Na2EuIn4 (Cmcm)

The starting structure is that of Na2SrSn4 (C2/c), with Sr replaced by Eu, and Sn replaced by In.

Method
VASP relaxed the atoms and the lattice in PBE+U, with PBE PAW potentials (Na_pv, In_d, Eu), a 520 eV cutoff, Gaussian smearing of 0.1 eV, U = 6 eV on Eu f and 4×4×5 k-points along the computed cell's own vectors. The spins are collinear and spin–orbit coupling is left out, so no moment has an orbital part. An atom's moment is the part within a sphere round it, so the atoms' moments needn't add up to the cell's. In a test, a search of spin orders like the one below ended with antiparallel spins for three in four known antiferromagnets, and with parallel ones for seven in eight ferromagnets.

Computing times, on virtual CPUs of a shared server
Method | k-points | Work | Runs | Total CPU time
PBE+U (VASP) | 4×4×5 | 1 cell of 14 atoms, relaxed | 14 | 42 h
A total includes any relaxation, mostly from another method's geometry, and further runs for band edges, spin states, other properties or references, whose cells and meshes can differ.

The PBE+U formation energy is against the pure elements, each relaxed by the same method, and has no fitted corrections. In a test on known compounds, such values lay typically 0.05 eV per atom from measured enthalpies, and over 0.18 in one case of ten. It doesn't show whether the crystal is stable against other compounds.

Results
Property | Method and value
Net spin moment of the 14-atom cell | PBE+U gives 0.00 μB
Formation energy | PBE+U gives −0.202 eV/atom
Volume | PBE+U gives 29.97 Å³ per atom

In PBE+U the state given has antiparallel spins that cancel, and no gap or one of under 0.1 eV. Its spins started with sizes of 7 μB on Eu. The crystal was first relaxed from a start with parallel spins, and two other patterns of signs were then tried at that geometry. The lower lay 2 meV per atom of Eu below the first state, so it was relaxed in its turn and is the one given. The first had parallel spins, with a net moment of 14.33 μB for this cell. So small a difference leaves the true order open. The relaxation kept the symmetry of the atoms and their starting spins. Any distortions of under 0.02 Å were then averaged out. The crystal started in the space group C2/c and ended in Cmcm. That change may belong to this one state at 0 K, and need not be seen in a sample.

Structure
The crystal is orthorhombic (Cmcm). Its 14-atom cell in POSCAR format:
Na2EuIn4
1.0
9.7081 -3.5448 0.3594
9.7081 3.5448 0.3594
-0.2254 0 6.0888
Na In Eu
4 8 2
Direct
0.4251 0.157 0.75
0.843 0.5749 0.75
0.5749 0.843 0.25
0.157 0.4251 0.25
0.5818 0.2567 0.25
0.7433 0.4182 0.25
0.4182 0.7433 0.75
0.2567 0.5818 0.75
0.8561 0.8561 0
0.1439 0.1439 0.5
0.1439 0.1439 0
0.8561 0.8561 0.5
0.2238 0.7762 0.25
0.7762 0.2238 0.75

Spin moments in μB, in the same order of atoms:
PBE+U: 0.00 0.00 0.00 0.00 0.00 0.00 0.00 0.00 0.00 0.00 0.00 0.00 6.76 −6.76